Relaxed structures: Cd2SSe

Shear strain was applied to Cd2SSe between [100] and [001]. The strain is the decrease of the right angle between them, in hundredths of a radian. Indices refer to the conventional cell of the ordered crystal (P-4m2). On the cubic axes of the simpler crystal in which S and Se aren't told apart, [001] is of the type <100> and [100] is of the type <110>. Only the atoms relaxed in the strained cells.

Cd2SSe (P-4m2), +1.2% shear strain between [100] and [001], relaxed in PBEsol (GPAW):
{"group": "Pm", "cell": {"a": 4.204, "b": 4.204, "c": 5.943, "beta": 90.69}, "sites": [["Cd", "1a", 0.4971, 0, 0.2622], ["Cd", "1b", 0.9991, 0.5, 0.7377], ["S", "1a", 0.0011, 0, 0.5], ["Se", "1b", 0.5027, 0.5, 0]]}

Cd2SSe (P-4m2), +2.4% shear strain between [100] and [001], relaxed in PBEsol (GPAW):
{"group": "Pm", "cell": {"a": 4.204, "b": 4.204, "c": 5.943, "beta": 91.38}, "sites": [["Cd", "1a", 0.4944, 0, 0.2622], ["Cd", "1b", 0.9981, 0.5, 0.7377], ["S", "1a", 0.0022, 0, 0.5], ["Se", "1b", 0.5053, 0.5, 0.0001]]}

Cd2SSe (P-4m2), +3.6% shear strain between [100] and [001], relaxed in PBEsol (GPAW):
{"group": "Pm", "cell": {"a": 4.204, "b": 4.204, "c": 5.944, "beta": 92.06}, "sites": [["Cd", "1a", 0.4918, 0, 0.2621], ["Cd", "1b", 0.997, 0.5, 0.7377], ["S", "1a", 0.0034, 0, 0.5], ["Se", "1b", 0.5078, 0.5, 0.0002]]}
